Relaxed structures: BaRhCoAs2

In BaRhCoAs2, every As atom was replaced by P or Sb. Each began in the structure of BaRhCoAs2, and the atoms and the lattice relaxed within its symmetry.

BaRhCoAs2 (I-4m2), relaxed in PBEsol (our DFT code):
{"group": "I-4m2", "cell": {"a": 3.919, "c": 12.843}, "sites": [["As", "4e", 0, 0, 0.3547], ["Ba", "2a", 0, 0, 0], ["Co", "2c", 0, 0.5, 0.25], ["Rh", "2d", 0, 0.5, 0.75]]}

BaRhCoAs2 (I-4m2), relaxed in HSE06 (our DFT code):
{"group": "I-4m2", "cell": {"a": 3.932, "c": 12.943}, "sites": [["As", "4e", 0, 0, 0.3526], ["Ba", "2a", 0, 0, 0], ["Co", "2c", 0, 0.5, 0.25], ["Rh", "2d", 0, 0.5, 0.75]]}

BaRhCoAs2 (I-4m2), relaxed in WC (SIESTA):
{"group": "I-4m2", "cell": {"a": 3.97, "c": 12.659}, "sites": [["As", "4e", 0, 0, 0.3567], ["Ba", "2a", 0, 0, 0], ["Co", "2c", 0, 0.5, 0.25], ["Rh", "2d", 0, 0.5, 0.75]]}

BaRhCoP2 (I-4m2), relaxed in WC (SIESTA):
{"group": "I-4m2", "cell": {"a": 3.839, "c": 12.46}, "sites": [["Ba", "2a", 0, 0, 0], ["Co", "2c", 0, 0.5, 0.25], ["P", "4e", 0, 0, 0.35], ["Rh", "2d", 0, 0.5, 0.75]]}

BaRhCoSb2 (I-4m2), spin-polarized, relaxed in PBEsol (our DFT code):
{"group": "I-4m2", "cell": {"a": 4.458, "c": 11.503}, "sites": [["Ba", "2a", 0, 0, 0], ["Co", "2c", 0, 0.5, 0.25], ["Rh", "2d", 0, 0.5, 0.75], ["Sb", "4e", 0, 0, 0.3589]]}

BaRhCoSb2 (I-4m2), spin-polarized, relaxed in HSE06 (our DFT code):
{"group": "I-4m2", "cell": {"a": 4.583, "c": 11.443}, "sites": [["Ba", "2a", 0, 0, 0], ["Co", "2c", 0, 0.5, 0.25], ["Rh", "2d", 0, 0.5, 0.75], ["Sb", "4e", 0, 0, 0.3582]]}

BaRhCoSb2 (I-4m2), spin-polarized, relaxed in WC (SIESTA):
{"group": "I-4m2", "cell": {"a": 4.489, "c": 11.41}, "sites": [["Ba", "2a", 0, 0, 0], ["Co", "2c", 0, 0.5, 0.25], ["Rh", "2d", 0, 0.5, 0.75], ["Sb", "4e", 0, 0, 0.3607]]}

BaRhCoP2 (I-4m2), held on the lattice of BaRhCoAs2, spin-polarized, relaxed in r2SCAN (our DFT code):
{"group": "I-4m2", "cell": {"a": 3.95, "c": 13.08}, "sites": [["Ba", "2a", 0, 0, 0], ["Co", "2c", 0, 0.5, 0.25], ["P", "4e", 0, 0, 0.3399], ["Rh", "2d", 0, 0.5, 0.75]]}

BaRhCoP2 (I-4m2), held on the lattice of BaRhCoAs2, spin-polarized, relaxed in PBEsol (our DFT code):
{"group": "I-4m2", "cell": {"a": 3.919, "c": 12.843}, "sites": [["Ba", "2a", 0, 0, 0], ["Co", "2c", 0, 0.5, 0.25], ["P", "4e", 0, 0, 0.343], ["Rh", "2d", 0, 0.5, 0.75]]}

BaRhCoP2 (I-4m2), held on the lattice of BaRhCoAs2, spin-polarized, relaxed in HSE06 (our DFT code):
{"group": "I-4m2", "cell": {"a": 3.934, "c": 12.945}, "sites": [["Ba", "2a", 0, 0, 0], ["Co", "2c", 0, 0.5, 0.25], ["P", "4e", 0, 0, 0.3395], ["Rh", "2d", 0, 0.5, 0.75]]}

BaRhCoP2 (I-4m2), held on the lattice of BaRhCoAs2, spin-polarized, relaxed in WC (SIESTA):
{"group": "I-4m2", "cell": {"a": 3.97, "c": 12.659}, "sites": [["Ba", "2a", 0, 0, 0], ["Co", "2c", 0, 0.5, 0.25], ["P", "4e", 0, 0, 0.344], ["Rh", "2d", 0, 0.5, 0.75]]}
